Relaxed structures: ZrSi2

One point defect at a time was put into ZrSi2: Si vacancy (next to 2 Si and 6 Zr); Zr vacancy; B interstitial. The perfect cell has 30 atoms. Its lattice was held, and the atoms relaxed.

A neutral Si vacancy (next to 2 Si and 6 Zr) in ZrSi2 (Cmcm), 30-atom cell, relaxed in r2SCAN (VASP):
29
Lattice="-3.688 0 -7.3297 7.3761 0 -3.6648 -1.844 -7.4358 -3.6648" pbc="T T T"
Zr 1.858 -5.883 -13.693
Si -0.013 -6.727 -11.913
Si 1.844 -3.717 -11.911
Si 1.843 -0.542 -10.217
Zr -1.844 -5.878 -10.078
Zr 1.83 -5.883 -10.128
Si 0.011 -3.727 -10.084
Si 3.681 -3.739 -10.065
Si 1.875 -3.754 -8.254
Zr 0.016 -1.574 -8.268
Si -3.675 -6.727 -8.243
Si 0.051 -6.693 -8.247
Si -1.84 -3.721 -8.247
Zr -3.672 -1.578 -8.242
Zr 3.688 -1.562 -8.246
Zr -1.817 -5.878 -6.446
Zr 1.817 -5.878 -6.381
Si 0 -3.732 -6.413
Si 3.695 -3.739 -6.427
Si -1.831 -0.799 -6.426
Si 1.831 -0.799 -6.401
Si 5.533 -0.542 -6.275
Si -0.051 -6.693 -4.58
Si -1.875 -3.754 -4.573
Si 1.84 -3.721 -4.58
Zr -0.016 -1.574 -4.559
Zr 3.672 -1.578 -4.584
Si -0.011 -3.727 -2.743
Si 1.844 -0.785 -2.749

A neutral Si vacancy (next to 2 Si and 6 Zr) in ZrSi2 (Cmcm), 30-atom cell, relaxed in PBEsol (VASP):
29
Lattice="-3.6759 0 -7.3163 7.3517 0 -3.6582 -1.8379 -7.2858 -3.6582" pbc="T T T"
Zr 1.848 -5.782 -13.686
Si -0.008 -6.54 -11.892
Si 1.838 -3.647 -11.889
Si 1.839 -0.579 -10.185
Zr -1.838 -5.776 -10.06
Zr 1.828 -5.782 -10.092
Si 0.014 -3.651 -10.064
Si 3.669 -3.659 -10.047
Zr 0.017 -1.524 -8.251
Si -3.668 -6.54 -8.228
Si 0.042 -6.518 -8.23
Si 1.869 -3.677 -8.237
Si -1.834 -3.648 -8.231
Zr -3.66 -1.533 -8.23
Zr 3.676 -1.509 -8.231
Zr -1.82 -5.777 -6.426
Zr 1.82 -5.777 -6.378
Si 0 -3.657 -6.402
Si 3.683 -3.659 -6.415
Si -1.827 -0.811 -6.413
Si 1.827 -0.811 -6.391
Si 5.513 -0.579 -6.277
Si -0.042 -6.518 -4.574
Si -1.869 -3.677 -4.567
Si 1.834 -3.648 -4.572
Zr -0.017 -1.524 -4.552
Zr 3.66 -1.533 -4.574
Si -0.014 -3.651 -2.739
Si 1.838 -0.801 -2.744

A neutral Zr vacancy in ZrSi2 (Cmcm), 30-atom cell, relaxed in PBEsol (VASP):
29
Lattice="-3.6759 0 -7.3163 7.3517 0 -3.6582 -1.8379 -7.2858 -3.6582" pbc="T T T"
Si 0.156 -6.392 -11.786
Si 1.839 -3.754 -11.845
Si 0.023 -3.718 -10.056
Si 3.653 -3.718 -10.064
Si 1.838 -0.679 -10.06
Zr -1.849 -5.801 -10.044
Si 0.145 -6.401 -8.308
Si 3.52 -6.392 -8.334
Si 1.837 -3.754 -8.275
Zr 3.661 -1.548 -8.258
Si -3.821 -6.401 -8.153
Si -1.838 -3.643 -8.231
Zr -3.683 -1.544 -8.222
Zr 0.007 -1.544 -8.239
Zr -1.827 -5.801 -6.418
Zr 1.853 -5.789 -6.357
Zr 5.499 -5.789 -6.447
Si 0.01 -3.653 -6.397
Si 3.676 -3.645 -6.402
Si -1.839 -0.769 -6.369
Si 1.88 -0.734 -6.395
Si 5.472 -0.734 -6.408
Si 0 -6.555 -4.573
Si -1.827 -3.641 -4.584
Si 1.827 -3.641 -4.562
Zr 0 -1.518 -4.573
Zr 3.691 -1.548 -4.546
Si 1.839 -0.769 -2.776
Si -0.01 -3.653 -2.748

A neutral B interstitial in ZrSi2 (Cmcm), 30-atom cell, relaxed in PBEsol (VASP):
31
Lattice="-3.6759 0 -7.3163 7.3517 0 -3.6582 -1.8379 -7.2858 -3.6582" pbc="T T T"
Si 1.849 -3.696 -11.908
Si -0.008 -6.43 -11.838
Zr 1.838 -5.807 -10.06
Si -0.036 -3.709 -10.061
Si 3.712 -3.709 -10.059
B 1.838 -2.501 -10.06
Si 1.838 -0.502 -10.06
Zr -1.862 -5.779 -10.042
Si 3.684 -6.43 -8.282
Zr 0.042 -1.553 -8.276
Zr 3.638 -1.564 -8.273
Si -3.685 -6.553 -8.228
Si 0.009 -6.553 -8.234
Si 1.826 -3.696 -8.212
Si -1.838 -3.639 -8.231
Zr -3.718 -1.553 -8.185
Zr -1.814 -5.779 -6.42
Zr 1.829 -5.753 -6.397
Zr 5.522 -5.753 -6.407
Si -0.029 -3.646 -6.4
Si 3.676 -3.635 -6.402
Si -1.83 -0.814 -6.412
Si 1.845 -0.824 -6.405
Si 5.507 -0.824 -6.398
Si 0 -6.531 -4.573
Si -1.83 -3.644 -4.558
Si 1.83 -3.644 -4.587
Zr 0 -1.544 -4.573
Zr 3.713 -1.564 -4.53
Si 0.029 -3.646 -2.745
Si 1.83 -0.814 -2.734
